Computed properties of HfTiSn4Al6 (I-42m)

HfTiSn4Al6 was modelled from HfGa2Al3 (P-4m2) by replacing 50% of the Hf by Ti in an ordered pattern, then replacing Ga by Sn.

Structure relaxed by r2SCAN in our DFT code. Relaxed separately: the hybrid HSE06 (our DFT code), PBEsol (our DFT code) and the machine-learned potential PET-MAD-S 1.6.

Computing times, on virtual CPUs of a shared AMD EPYC server
Method | k-points | One run
r2SCAN (our DFT code) | 6×6×6 | 92 s on 1 CPU
r2SCAN (VASP) | 6×6×6 | not given
PBEsol (our DFT code) | 6×6×6 | 50 s on 1 CPU
v2-sregTM (VASP) | 6×6×6 | not given
r2SCAN+D3(BJ)-ATM (our DFT code) | 6×6×6 | 65 s on 1 CPU
HSE06 (our DFT code) | 6×6×6 | 2.4 min on 8 CPUs
PET-MAD-S 1.6 | n/a | under 1 s on 1 CPU
One run is the wall time to compute the 12-atom cell from scratch, at fixed geometry with those k-points, plus any analysis of its bands, orbitals and charges, which differs between methods.

HSE06 tends to make a metal's bands too wide and its moments too large, so a GGA is often nearer to measurement. The density of states is a broadened average over interpolated bands, and can be 20% or more from the value at the Fermi level itself.

The crystal is tetragonal (I-42m). Its primitive cell in fractional coordinates:
a, b, c = 5.773, 5.773, 8.199 Å; α, β, γ = 110.61°, 110.61°, 90°
Al 0 0.5 0
Al 0.5 0 0
Al 0.611 0.1037 0.7147
Al 0.1037 0.611 0.7147
Al 0.8963 0.8963 0.2853
Al 0.389 0.389 0.2853
Sn 0.4102 0.9121 0.3223
Sn 0.9121 0.4102 0.3223
Sn 0.0879 0.0879 0.6777
Sn 0.5898 0.5898 0.6777
Ti 0 0 0
Hf 0.5 0.5 0

Property | r2SCAN | HSE06 | PBEsol | PET-MAD-S 1.6
Formation energy (eV/atom) | −0.133 | −0.152 | −0.186 | −0.135
Volume per atom (Å³) | 19.75 | 19.73 | 19.51 | 19.82
Bulk modulus (GPa) | n/a | n/a | n/a | 81
Density of states within 0.4 eV of E_F (states/eV per atom) | 0.36 | 0.31 | 0.38 | n/a
Highest phonon at Γ (cm⁻¹) | n/a | n/a | 302 | 297

It has no band gap in r2SCAN. It has none in HSE06 either.

At 0 K, PBEsol finds no imaginary vibration at the zone centre.